Relaxed structures: SnCSi6

In SnCSi6, one C atom in 4 was replaced by Al or Sb. All runs used one cell of 32 atoms, in which the atoms and the lattice relaxed.

Al substituting for C in SnCSi6 (R3m), 1 in 4, relaxed in PBE (VASP):
{"group": "R3m", "cell": {"a": 15.275, "c": 9.447}, "sites": [["Al", "3a", 0, 0, 0.0174], ["C", "9b", 0.0005, 0.5003, 0.014], ["Si", "9b", 0.0901, 0.1802, 0.6562], ["Si", "9b", 0.0935, 0.187, 0.4082], ["Si", "9b", 0.162, 0.081, 0.3364], ["Si", "9b", 0.1822, 0.0911, 0.09], ["Si", "18c", 0.0802, 0.4029, 0.6598], ["Si", "18c", 0.0961, 0.4064, 0.4088], ["Sn", "3a", 0, 0, 0.7382], ["Sn", "9b", 0.0043, 0.5021, 0.7728]]}

Sb substituting for C in SnCSi6 (R3m), 1 in 4, relaxed in PBE (VASP):
{"group": "R3m", "cell": {"a": 15.374, "c": 9.401}, "sites": [["C", "9b", 0.0009, 0.5004, 0.9855], ["Sb", "3a", 0, 0, 0.9966], ["Si", "9b", 0.0796, 0.1592, 0.6585], ["Si", "9b", 0.0954, 0.1908, 0.9036], ["Si", "9b", 0.1854, 0.0927, 0.3422], ["Si", "9b", 0.1894, 0.0947, 0.5919], ["Si", "18c", 0.0095, 0.2648, 0.0054], ["Si", "18c", 0.0235, 0.2601, 0.2568], ["Sn", "3a", 0, 0, 0.3004], ["Sn", "9b", 0.1681, 0.3362, 0.5614]]}
